Relaxed structures: LuGaNb2O8

In LuGaNb2O8, every Ga atom was replaced by Al or In. Each began in the structure of LuGaNb2O8, and the atoms and the lattice relaxed within its symmetry.

LuInNb2O8 (Cm), relaxed in r2SCAN:
{"group": "Cm", "cell": {"a": 13.237, "b": 3.925, "c": 7.019, "beta": 106.89}, "sites": [["In", "2a", 0.3059, 0.5, 0.7081], ["Lu", "2a", 0.1956, 0, 0.2944], ["Nb", "2a", 0.0979, 0, 0.7125], ["Nb", "2a", 0.4005, 0.5, 0.2851], ["O", "2a", 0.0494, 0, 0.37], ["O", "2a", 0.1261, 0.5, 0.6916], ["O", "2a", 0.1297, 0, 0.9802], ["O", "2a", 0.2476, 0, 0.6493], ["O", "2a", 0.2573, 0.5, 0.3581], ["O", "2a", 0.3666, 0.5, 0.0163], ["O", "2a", 0.3744, 0, 0.3029], ["O", "2a", 0.4489, 0.5, 0.6315]]}

LuAlNb2O8 (Cm), held on the lattice of LuGaNb2O8, relaxed in r2SCAN:
{"group": "Cm", "cell": {"a": 12.888, "b": 3.873, "c": 6.858, "beta": 106.89}, "sites": [["Al", "2a", 0.3025, 0.5, 0.6985], ["Lu", "2a", 0.1972, 0, 0.3125], ["Nb", "2a", 0.0976, 0, 0.7178], ["Nb", "2a", 0.3932, 0.5, 0.2595], ["O", "2a", 0.0438, 0, 0.3667], ["O", "2a", 0.1333, 0, 0.9901], ["O", "2a", 0.1396, 0.5, 0.6877], ["O", "2a", 0.2615, 0.5, 0.3818], ["O", "2a", 0.2616, 0, 0.6632], ["O", "2a", 0.3544, 0.5, 0.983], ["O", "2a", 0.3701, 0, 0.2828], ["O", "2a", 0.4451, 0.5, 0.6565]]}

LuAlNb2O8 (Cm), held on the lattice of LuGaNb2O8, relaxed in PBEsol:
{"group": "Cm", "cell": {"a": 12.885, "b": 3.869, "c": 6.826, "beta": 106.82}, "sites": [["Al", "2a", 0.3021, 0.5, 0.699], ["Lu", "2a", 0.1976, 0, 0.3108], ["Nb", "2a", 0.0978, 0, 0.7151], ["Nb", "2a", 0.3939, 0.5, 0.2637], ["O", "2a", 0.0449, 0, 0.3672], ["O", "2a", 0.1319, 0, 0.9888], ["O", "2a", 0.1397, 0.5, 0.6876], ["O", "2a", 0.261, 0.5, 0.3816], ["O", "2a", 0.2611, 0, 0.6634], ["O", "2a", 0.3547, 0.5, 0.9855], ["O", "2a", 0.3706, 0, 0.2849], ["O", "2a", 0.4448, 0.5, 0.6523]]}
